Hexagonal Ti6RuTeSe from first principles

This crystal was modelled from Zr6RuTe2 (P-62m) by replacing 50% of the Te by Se in an ordered pattern, then replacing Zr by Ti.

How was it computed?
We optimised the atoms and lattice with plane-wave r2SCAN in our DFT code, keeping the symmetry. For comparison we relaxed it with the hybrid HSE06 (our DFT code), PBEsol (VASP) and the machine-learned potential PET-OMat-S.

Computing times, on virtual CPUs of a shared AMD EPYC server
Method | k-points | One run
r2SCAN (our DFT code) | 5×5×8 | 50 s on 1 CPU
r2SCAN (VASP) | 5×5×8 | not given
PBEsol (VASP) | 5×5×8 | not given
revTPSS (VASP) | 5×5×8 | not given
r2SCAN-L (VASP) | 5×5×8 | not given
HSE06 (our DFT code) | 5×5×8 | 2.5 min on 6 CPUs
PET-OMat-S | n/a | under 1 s on 1 CPU
One run is the wall time to compute the 9-atom cell from scratch, at fixed geometry with those k-points, plus any analysis of its bands, orbitals and charges, which differs between methods.

HSE06 tends to make a metal's bands too wide and its moments too large, so a GGA is often nearer to measurement. The density of states is a broadened average over interpolated bands, and can be 20% or more from the value at the Fermi level itself.

What does the calculation predict?
Method | Formation energy (eV/atom) | Volume per atom (Å³) | Bulk modulus (GPa) | Density of states at E_F (states/eV per atom)
r2SCAN | −0.602 | 16.93 | n/a | 0.94
HSE06 | −0.626 | 16.60 | n/a | 0.56
PBEsol | −0.584 | 16.47 | n/a | 1.04
PET-OMat-S | −0.525 | 17.08 | 125 | n/a

It has no band gap in r2SCAN, and the states at the Fermi level are mainly Ti d. It has none in HSE06 either.

What is known of its stability?
At 0 K, PET-OMat-S finds no imaginary vibration in a supercell of 36 atoms.

Where are the atoms?
data_Ti6RuTeSe
_symmetry_space_group_name_H-M 'P-6'
_symmetry_Int_Tables_number 174
_cell_length_a 7.193
_cell_length_b 7.193
_cell_length_c 3.4
_cell_angle_alpha 90
_cell_angle_beta 90
_cell_angle_gamma 120
loop_
_atom_site_label
_atom_site_fract_x
_atom_site_fract_y
_atom_site_fract_z
Ti1 0.0217 0.4204 0
Ti2 0.2489 0.2578 0.5
Ru1 0 0 0
Se1 0.3333 0.6667 0.5
Te1 0.6667 0.3333 0.5